Relaxed structures: CdZnS2

In CdZnS2, every S atom was replaced by Se or Te. Each began in the structure of CdZnS2, and the atoms and the lattice relaxed within its symmetry.

CdZnS2 (Pmc21), relaxed in PBE (VASP):
{"group": "Pmc2_1", "cell": {"a": 3.996, "b": 6.997, "c": 6.579}, "sites": [["Cd", "2b", 0.5, 0.171, 0.9979], ["S", "2a", 0, 0.352, 0.1424], ["S", "2b", 0.5, 0.1811, 0.6079], ["Zn", "2a", 0, 0.3387, 0.5017]]}

CdZnSe2 (Pmc21), relaxed in PBE (VASP):
{"group": "Pmc2_1", "cell": {"a": 4.195, "b": 7.332, "c": 6.91}, "sites": [["Cd", "2b", 0.5, 0.1707, 0.9975], ["Se", "2a", 0, 0.35, 0.1412], ["Se", "2b", 0.5, 0.18, 0.6094], ["Zn", "2a", 0, 0.3382, 0.5019]]}

CdZnTe2 (Pmc21), relaxed in PBE (VASP):
{"group": "Pmc2_1", "cell": {"a": 4.5, "b": 7.844, "c": 7.424}, "sites": [["Cd", "2b", 0.5, 0.1698, 0.9976], ["Te", "2a", 0, 0.3477, 0.1392], ["Te", "2b", 0.5, 0.1787, 0.6122], ["Zn", "2a", 0, 0.3373, 0.501]]}

CdZnSe2 (Pmc21), held on the lattice of CdZnS2, relaxed in PBE (VASP):
{"group": "Pmc2_1", "cell": {"a": 3.996, "b": 6.997, "c": 6.579}, "sites": [["Cd", "2b", 0.5, 0.1767, 0.9948], ["Se", "2a", 0, 0.3549, 0.1442], ["Se", "2b", 0.5, 0.1742, 0.6066], ["Zn", "2a", 0, 0.3333, 0.5044]]}
